Relaxed structures: Mg3CdZn2O6

In Mg3CdZn2O6, one Zn atom in 6 (site 1 of 2) was replaced by Al, Fe or Ni. All runs used one cell of 36 atoms, in which the atoms and the lattice relaxed.

Mg3CdZn2O6 (P3m1), relaxed in PBE (Quantum ESPRESSO):
{"group": "P3m1", "cell": {"a": 3.339, "c": 16.131}, "sites": [["Cd", "1a", 0, 0, 0.4963], ["Mg", "1b", "1/3", "2/3", 0.0012], ["Mg", "1b", "1/3", "2/3", 0.3218], ["Mg", "1b", "1/3", "2/3", 0.6807], ["O", "1a", 0, 0, 0.0358], ["O", "1a", 0, 0, 0.3569], ["O", "1a", 0, 0, 0.7152], ["O", "1b", "1/3", "2/3", 0.1981], ["O", "1b", "1/3", "2/3", 0.5577], ["O", "1b", "1/3", "2/3", 0.8776], ["Zn", "1a", 0, 0, 0.1594], ["Zn", "1a", 0, 0, 0.8387]]}

Al substituting for Zn (site 1 of 2) in Mg3CdZn2O6 (P3m1), 1 in 6, relaxed in PBE (Quantum ESPRESSO):
{"group": "P31m", "cell": {"a": 5.787, "c": 16.029}, "sites": [["Al", "1a", 0, 0, 0.1593], ["Cd", "1a", 0, 0, 0.5073], ["Cd", "2b", "1/3", "2/3", 0.5043], ["Mg", "3c", 0, 0.6648, 0.3191], ["Mg", "3c", 0, 0.6653, 0.6798], ["Mg", "3c", 0, 0.6698, 0.9954], ["O", "1a", 0, 0, 0.2713], ["O", "1a", 0, 0, 0.6491], ["O", "1a", 0, 0, 0.9648], ["O", "2b", "1/3", "2/3", 0.2801], ["O", "2b", "1/3", "2/3", 0.6468], ["O", "2b", "1/3", "2/3", 0.9699], ["O", "3c", 0, 0.6646, 0.8065], ["O", "3c", 0, 0.6703, 0.4398], ["O", "3c", 0, 0.6996, 0.1235], ["Zn", "1a", 0, 0, 0.838], ["Zn", "2b", "1/3", "2/3", 0.158], ["Zn", "2b", "1/3", "2/3", 0.8408]]}

Fe substituting for Zn (site 1 of 2) in Mg3CdZn2O6 (P3m1), 1 in 6, spin-polarized, relaxed in PBE (Quantum ESPRESSO):
{"group": "P31m", "cell": {"a": 5.789, "c": 16.114}, "sites": [["Cd", "1a", 0, 0, 0.5059], ["Cd", "2b", "1/3", "2/3", 0.5049], ["Fe", "1a", 0, 0, 0.1587], ["Mg", "3c", 0, 0.3333, 0.9959], ["Mg", "3c", 0, 0.3336, 0.6792], ["Mg", "3c", 0, 0.3351, 0.3203], ["O", "1a", 0, 0, 0.2795], ["O", "1a", 0, 0, 0.6463], ["O", "1a", 0, 0, 0.9653], ["O", "2b", "1/3", "2/3", 0.2827], ["O", "2b", "1/3", "2/3", 0.6457], ["O", "2b", "1/3", "2/3", 0.9655], ["O", "3c", 0, 0.3273, 0.1217], ["O", "3c", 0, 0.3321, 0.4415], ["O", "3c", 0, 0.3335, 0.8043], ["Zn", "1a", 0, 0, 0.8395], ["Zn", "2b", "1/3", "2/3", 0.1604], ["Zn", "2b", "1/3", "2/3", 0.8398]]}

Ni substituting for Zn (site 1 of 2) in Mg3CdZn2O6 (P3m1), 1 in 6, spin-polarized, relaxed in PBE (Quantum ESPRESSO):
{"group": "P31m", "cell": {"a": 5.791, "c": 16.059}, "sites": [["Cd", "1a", 0, 0, 0.5047], ["Cd", "2b", "1/3", "2/3", 0.5028], ["Mg", "3c", 0, 0.6661, 0.6784], ["Mg", "3c", 0, 0.6666, 0.3182], ["Mg", "3c", 0, 0.6669, 0.9988], ["Ni", "1a", 0, 0, 0.1594], ["O", "1a", 0, 0, 0.2809], ["O", "1a", 0, 0, 0.6444], ["O", "1a", 0, 0, 0.9654], ["O", "2b", "1/3", "2/3", 0.2845], ["O", "2b", "1/3", "2/3", 0.6434], ["O", "2b", "1/3", "2/3", 0.9655], ["O", "3c", 0, 0.6665, 0.803], ["O", "3c", 0, 0.6687, 0.4414], ["O", "3c", 0, 0.669, 0.1237], ["Zn", "1a", 0, 0, 0.8405], ["Zn", "2b", "1/3", "2/3", 0.1611], ["Zn", "2b", "1/3", "2/3", 0.8408]]}
